Orthorhombic TaNbSiGe from first principles

TaNbSiGe was derived from TiNbSiGe (Pm; itself made from TiSi by substitution) by replacing Ti by Ta.

Structure relaxed by PBEsol in the program VASP. Relaxed separately: the machine-learned potential PET-OMAD-S.

Computing times, on virtual CPUs of a shared server
Method | k-points | One run
PBEsol (VASP) | 9×11×5 | 3.2 min on 4 CPUs
PET-OMAD-S | n/a | under 1 s on 1 CPU
One run is the wall time to compute the 8-atom cell from scratch, at fixed geometry with those k-points, plus any analysis of its bands, orbitals and charges, which differs between methods.

The density of states is a broadened average over interpolated bands, and can be 20% or more from the value at the Fermi level itself.

The crystal is orthorhombic, Pmm2 (No. 25), with a = 3.215 Å, b = 8.102 Å, c = 4.946 Å. Its sites are Si 1b (0, 1/2, 0.382), 1d (1/2, 1/2, 0.876); Ta 2g (0, 0.256, 0.021); Ge 1a (0, 0, 0.375), 1c (1/2, 0, 0.878); Nb 2h (1/2, 0.255, 0.521).

At 0 K, PET-OMAD-S finds no imaginary vibration in a supercell of 64 atoms.

Method | Formation energy (eV/atom) | Volume per atom (Å³) | Bulk modulus (GPa) | Density of states at E_F (states/eV per atom)
PBEsol | −0.323 | 16.10 | n/a | 0.40
PET-OMAD-S | −0.337 | 16.14 | 167 | n/a

It has no band gap in PBEsol, and the states at the Fermi level are mainly Nb d and Ta d.